Relaxed structures: Ta3Ge

One point defect at a time was put into Ta3Ge: Ge vacancy; Ge-on-Ta antisite; C interstitial. The perfect cell has 32 atoms. Its lattice was held, and the atoms relaxed.

A neutral Ge vacancy in Ta3Ge (Pm-3n), 32-atom cell, relaxed in r2SCAN:
{"group": "Im-3", "cell": {"a": 10.294}, "sites": [["Ge", "6b", 0, 0, 0.5], ["Ge", "8c", 0.25, 0.25, 0.25], ["Ta", "24g", 0, 0.1249, 0.253], ["Ta", "24g", 0, 0.3744, 0.2487]]}

A neutral Ge vacancy in Ta3Ge (Pm-3n), 32-atom cell, relaxed in PBE:
{"group": "Im-3", "cell": {"a": 10.352}, "sites": [["Ge", "6b", 0, 0, 0.5], ["Ge", "8c", 0.25, 0.25, 0.25], ["Ta", "24g", 0, 0.1252, 0.2521], ["Ta", "24g", 0, 0.3744, 0.2488]]}

A neutral Ge-on-Ta antisite in Ta3Ge (Pm-3n), 32-atom cell, relaxed in r2SCAN:
{"group": "I-4m2", "cell": {"a": 10.294, "c": 10.294}, "sites": [["Ge", "2d", 0, 0.5, 0.75], ["Ge", "8i", 0, 0.2379, 0.8807], ["Ge", "8i", 0, 0.2498, 0.3752], ["Ta", "2a", 0, 0, 0], ["Ta", "2b", 0, 0, 0.5], ["Ta", "2c", 0, 0.5, 0.25], ["Ta", "4e", 0, 0, 0.2508], ["Ta", "4f", 0, 0.5, 0.504], ["Ta", "16j", 0.1249, 0.2515, 0.1244], ["Ta", "16j", 0.1253, 0.249, 0.6249]]}

A neutral Ge-on-Ta antisite in Ta3Ge (Pm-3n), 32-atom cell, relaxed in PBE:
{"group": "I-4m2", "cell": {"a": 10.352, "c": 10.352}, "sites": [["Ge", "2d", 0, 0.5, 0.75], ["Ge", "8i", 0, 0.2383, 0.8804], ["Ge", "8i", 0, 0.2498, 0.3751], ["Ta", "2a", 0, 0, 0], ["Ta", "2b", 0, 0, 0.5], ["Ta", "2c", 0, 0.5, 0.25], ["Ta", "4e", 0, 0, 0.2507], ["Ta", "4f", 0, 0.5, 0.5038], ["Ta", "16j", 0.1249, 0.2516, 0.1242], ["Ta", "16j", 0.1253, 0.2488, 0.6249]]}

A neutral C interstitial in Ta3Ge (Pm-3n), 32-atom cell, relaxed in r2SCAN:
{"group": "R3", "cell": {"a": 14.558, "c": 8.915}, "sites": [["C", "3a", 0, 0, 0.8401], ["Ge", "3a", 0, 0, 0.0574], ["Ge", "3a", 0, 0, 0.4862], ["Ge", "9b", 0.0014, 0.5006, 0.4969], ["Ge", "9b", 0.1664, 0.8321, 0.3301], ["Ta", "9b", 0.0012, 0.8686, 0.2537], ["Ta", "9b", 0.0021, 0.6272, 0.7453], ["Ta", "9b", 0.0413, 0.8304, 0.5795], ["Ta", "9b", 0.0423, 0.2106, 0.0854], ["Ta", "9b", 0.0425, 0.3339, 0.5795], ["Ta", "9b", 0.1312, 0.0011, 0.7389], ["Ta", "9b", 0.1634, 0.4563, 0.0779], ["Ta", "9b", 0.1717, 0.7064, 0.5821]]}

A neutral C interstitial in Ta3Ge (Pm-3n), 32-atom cell, relaxed in PBE:
{"group": "R3", "cell": {"a": 14.639, "c": 8.965}, "sites": [["C", "3a", 0, 0, 0.8404], ["Ge", "3a", 0, 0, 0.0584], ["Ge", "3a", 0, 0, 0.4864], ["Ge", "9b", 0.0015, 0.5006, 0.4968], ["Ge", "9b", 0.1665, 0.832, 0.3302], ["Ta", "9b", 0.0013, 0.8683, 0.254], ["Ta", "9b", 0.0022, 0.6273, 0.7451], ["Ta", "9b", 0.0413, 0.8303, 0.5795], ["Ta", "9b", 0.0423, 0.2106, 0.0853], ["Ta", "9b", 0.0425, 0.3341, 0.5794], ["Ta", "9b", 0.131, 0.001, 0.7384], ["Ta", "9b", 0.1633, 0.4564, 0.0778], ["Ta", "9b", 0.1719, 0.7062, 0.5823]]}
